Relaxed structures: CoSi2

Biaxial strain was applied to CoSi2 in the (001) plane. Positive strain is tensile. The atoms and the rest of the lattice relaxed, so that the only stress is the imposed one.

CoSi2 (Fm-3m), -1% biaxial strain in the (001) plane, relaxed in PBEsol (GPAW):
{"group": "I4/mmm", "cell": {"a": 3.729, "c": 5.393}, "sites": [["Co", "2a", 0, 0, 0], ["Si", "4d", 0, 0.5, 0.25]]}

CoSi2 (Fm-3m), -0.5% biaxial strain in the (001) plane, relaxed in PBEsol (GPAW):
{"group": "I4/mmm", "cell": {"a": 3.747, "c": 5.359}, "sites": [["Co", "2a", 0, 0, 0], ["Si", "4d", 0, 0.5, 0.25]]}

CoSi2 (Fm-3m), +0.5% biaxial strain in the (001) plane, relaxed in PBEsol (GPAW):
{"group": "I4/mmm", "cell": {"a": 3.785, "c": 5.295}, "sites": [["Co", "2a", 0, 0, 0], ["Si", "4d", 0, 0.5, 0.25]]}

CoSi2 (Fm-3m), +1% biaxial strain in the (001) plane, relaxed in PBEsol (GPAW):
{"group": "I4/mmm", "cell": {"a": 3.804, "c": 5.265}, "sites": [["Co", "2a", 0, 0, 0], ["Si", "4d", 0, 0.5, 0.25]]}

CoSi2 (Fm-3m), +1% biaxial strain in the (001) plane, other dimensions held, relaxed in PBEsol (GPAW):
{"group": "I4/mmm", "cell": {"a": 3.804, "c": 5.326}, "sites": [["Co", "2a", 0, 0, 0], ["Si", "4d", 0, 0.5, 0.25]]}
